Relaxed structures: Y2O3

In Y2O3, every Y atom was replaced by Al or In. Each began in the structure of Y2O3, and the atoms and the lattice relaxed within its symmetry.

In2O3 (C2/m), held on the lattice of Y2O3, relaxed in r2SCAN:
{"group": "C2/m", "cell": {"a": 13.947, "b": 3.489, "c": 8.613, "beta": 100.2}, "sites": [["In", "4i", 0.0251, 0.5, 0.8181], ["In", "4i", 0.1354, 0, 0.4964], ["In", "4i", 0.1875, 0, 0.1276], ["O", "2a", 0, 0, 0], ["O", "4i", 0.0179, 0, 0.6587], ["O", "4i", 0.1323, 0.5, 0.2501], ["O", "4i", 0.1715, 0.5, 0.9478], ["O", "4i", 0.2037, 0.5, 0.6044]]}

In2O3 (C2/m), held on the lattice of Y2O3, relaxed in PBEsol:
{"group": "C2/m", "cell": {"a": 13.832, "b": 3.471, "c": 8.558, "beta": 100.17}, "sites": [["In", "4i", 0.027, 0.5, 0.8179], ["In", "4i", 0.1373, 0, 0.4945], ["In", "4i", 0.1879, 0, 0.1313], ["O", "2a", 0, 0, 0], ["O", "4i", 0.0228, 0, 0.6583], ["O", "4i", 0.1301, 0.5, 0.2591], ["O", "4i", 0.172, 0.5, 0.9544], ["O", "4i", 0.2092, 0.5, 0.6101]]}
